Computed properties of HgSn4S2Te3 (I4/mmm)

This crystal was derived from PbSn4S2Te3 (I4/mmm; itself made from PbSn4Te5 by substitution) by replacing Pb by Ge, then replacing Ge by Hg.

How was it computed?
r2SCAN: meta-GGA DFT (our DFT code), gave the structure
PBEsol: plane-wave DFT (our DFT code), relaxed for itself

Computing times, on virtual CPUs of a shared AMD EPYC server
Method | k-points | One run
r2SCAN (our DFT code) | 7×7×7 | 91 s on 1 CPU
r2SCAN (VASP) | 7×7×7 | not given
PBEsol (our DFT code) | 7×7×7 | 63 s on 1 CPU
OFR2 (VASP) | 7×7×7 | not given
r2SCAN+SOC (our DFT code) | 7×7×7 | 94 s on 4 CPUs
HSE06 (our DFT code) | 4×4×4 | 72 s on 4 CPUs
One run is the wall time to compute the 10-atom cell from scratch, at fixed geometry with those k-points, plus any analysis of its bands, orbitals and charges, which differs between methods.

A machine-learned potential finds that this structure, once disturbed, distorts and gains at least 25 meV per atom. The formation energy's elemental references include the S8 molecule. The density of states is a broadened average over interpolated bands, and can be 20% or more from the value at the Fermi level itself.

Where are the atoms?
The crystal is tetragonal (I4/mmm). Its primitive cell in JSON:
{"lattice_angstrom": [[0.0, -4.2695, 0.0], [-4.2695, 0.0, 0.0], [2.1347, -2.1347, -16.0422]], "species": ["S", "S", "Sn", "Sn", "Sn", "Sn", "Te", "Te", "Te", "Hg"], "fractional": [[0.1057, 0.8943, 0.7887], [0.8943, 0.1057, 0.2113], [0.4001, 0.5999, 0.1997], [0.8127, 0.1873, 0.3746], [0.1873, 0.8127, 0.6254], [0.5999, 0.4001, 0.8003], [0.5, 0.5, 0.0], [0.3008, 0.6992, 0.3984], [0.6992, 0.3008, 0.6016], [0.0, 0.0, 0.0]]}

What does the calculation predict?
Formation energy (eV/atom): r2SCAN gives −0.258, PBEsol gives −0.278
Volume per atom (Å³): r2SCAN gives 29.24, PBEsol gives 27.88
Density of states at E_F (states/eV per atom): r2SCAN gives 0.29, PBEsol gives 0.34
Highest phonon at Γ (cm⁻¹): PBEsol gives 215

It has no band gap in r2SCAN.

What is known of its stability?
At 0 K, PBEsol finds it unstable, with imaginary vibration at the zone centre (down to 79i cm⁻¹).